Hexagonal Y3RhGa3Sn2 from first principles

The starting structure is a calculated one from the Alexandria database (agm002275208).

How was it computed?
r2SCAN: meta-GGA DFT (our DFT code), gave the structure
HSE06: hybrid DFT (our DFT code), at the r2SCAN geometry
PBEsol: plane-wave DFT (our DFT code), relaxed for itself
PET-MAD-S 1.6: machine-learned potential, relaxed for itself

Computing times, on virtual CPUs of a shared AMD EPYC server
Method | k-points | One run
r2SCAN (our DFT code) | 5×5×8 | 77 s on 1 CPU
r2SCAN (GPAW) | 5×5×8 | not given
PBEsol (our DFT code) | 5×5×8 | 46 s on 1 CPU
r2SCAN+SOC (our DFT code) | 5×5×8 | 53 s on 2 CPUs
HSE06 (our DFT code) | 5×5×8 | 53 s on 6 CPUs
PET-MAD-S 1.6 | n/a | under 1 s on 1 CPU
PBEsol+DMFT (w2dynamics) | 8×6×6 | not given
One run is the wall time to compute the 9-atom cell from scratch, at fixed geometry with those k-points, plus any analysis of its bands, orbitals and charges, which differs between methods. DMFT's k-points and times are for primitive cells, which can have fewer atoms, and one run covers its bands and all the iterations of its loop.

HSE06 tends to make a metal's bands too wide and its moments too large, so a GGA is often nearer to measurement. The density of states is a broadened average over interpolated bands, and can be 20% or more from the value at the Fermi level itself.

What does the calculation predict?
Property | r2SCAN | HSE06 | PBEsol | PET-MAD-S 1.6
Formation energy (eV/atom) | −0.797 | n/a | −0.776 | −0.812
Volume per atom (Å³) | 21.75 | n/a | 21.08 | 21.70
Bulk modulus (GPa) | n/a | n/a | 81 | 70
Density of states at E_F (states/eV per atom) | 0.32 | 0.25 | 0.31 | n/a
Shear modulus (GPa) | n/a | n/a | 51 | 44
Debye temperature from elasticity (K) | n/a | n/a | 319 | 299
Highest phonon at Γ (cm⁻¹) | n/a | n/a | 202 | 201

It has no band gap in r2SCAN. It has none in HSE06 either. Dynamical mean-field theory (PBEsol+DMFT in w2dynamics; U = 4.5 eV and J = 0.67 eV on Rh d) describes the paramagnet at 600 K. Such results depend on U and J. The paramagnet is a Fermi liquid. It has a mass enhancement of 1.0 and no large unscreened d moment.

What is known of its stability?
At 0 K, PBEsol finds no imaginary vibration at the zone centre.

Where are the atoms?
The crystal is hexagonal (P-62m). Its primitive cell in extended XYZ format, in Å:
9
Lattice="7.2334 0 0 -3.6167 6.2643 0 0 0 4.3209" pbc="T T T"
Ga 5.636 0 2.16
Ga 0.799 1.383 2.16
Ga -2.818 4.881 2.16
Y 2.82 0 0
Y 2.207 3.822 0
Y -1.41 2.442 0
Rh 0 0 0
Sn 0 4.176 2.16
Sn 3.617 2.088 2.16